Hexagonal W2P3 from first principles

W2P3 was built from Mo2P3 (P-6m2) by replacing Mo by W.

We optimised the atoms and lattice with plane-wave r2SCAN in our DFT code, keeping the symmetry. For comparison we relaxed it with PBEsol (our DFT code).

Computing times, on virtual CPUs of a shared AMD EPYC server
Method | k-points | One run
r2SCAN (our DFT code) | 12×12×4 | 36 s on 1 CPU
PBEsol (our DFT code) | 12×12×4 | 18 s on 1 CPU
mBEEF (VASP) | 12×12×4 | not given
r2SCAN+SOC (our DFT code) | 12×12×4 | 68 s on 1 CPU
HSE06 (our DFT code) | 10×10×3 | 56 s on 2 CPUs
HISS+SOC (our DFT code) | 10×10×3 | 2.1 min on 8 CPUs
RPA@r2SCAN (VASP) | n/a | not given
One run is the wall time to compute the 5-atom cell from scratch, at fixed geometry with those k-points, plus any analysis of its bands, orbitals and charges, which differs between methods. The RPA's time for a cell covers about twenty starts of its program, on the primitive cell and several k-meshes, which count as one run.

The formation energy's elemental references include orthorhombic P. The plasma energy is the unscreened one, from the bands' slopes on the Fermi surface, which was sampled on a fine grid of its own, and not on the k-mesh. It is not the plasmon's energy, which is shifted by transitions between bands. Among metals that have been measured, Drude fits to optical data mostly come within 10% of such values for simple and noble metals. They are up to about 40% lower for transition metals and their compounds, and lower still for strongly correlated ones. The mean over directions is a root mean square, and can be far from the value in any one direction: here the values in the basal plane and along c differ by a factor of up to 2.2. Spin-orbit coupling can matter with W: in tests on metals with 5d elements, it lowered the plasma energy by 5% typically and 17% at most. The resistivity is only the part that phonons cause in a perfect, ordered crystal, by the Boltzmann equation with harmonic phonons and no thermal expansion. In tests, half of 74 compounds measured 1.1 to 2 times r2SCAN's value, or 1.2 to 2.1 times PBEsol's, in part from their defects. A quarter measured more, carbides often several times as much, and a few about a third less than was computed. Spin-orbit coupling is left out, and can matter with W: in tests with Ta, W, Re, Ir and Pt, leaving it out put the resistivity 4 to 36% low. The mean over directions is the inverse of the mean conductivity, and is near a polycrystal's value.

Hexagonal, P-6m2 (No. 187), with a = 3.317 Å, c = 8.216 Å
P 1a (0, 0, 0), 2g (0, 0, 0.367)
W 2i (2/3, 1/3, 0.190)

Method | Formation energy (eV/atom) | Volume per atom (Å³) | Resistivity from phonons at 300 K (mean over directions), in μΩ cm | Drude plasma energy (mean over directions), in eV
r2SCAN | −0.410 | 15.65 | 36.9 | 3.07
PBEsol | −0.451 | 15.37 | 32.1 | 3.23

It has no band gap in r2SCAN, and the states at the Fermi level are mainly W d. It has none in HSE06 or HISS+SOC either.

At 0 K, r2SCAN finds no imaginary vibration in a supercell of 250 atoms. The RPA's numerical error is about 5 meV per atom in a crystal with a clear gap and 15 in one without, or at times three times that, so it doesn't resolve smaller differences. In RPA@r2SCAN (VASP), at the r2SCAN geometry, this crystal's formation energy from the elements is −0.375 eV/atom.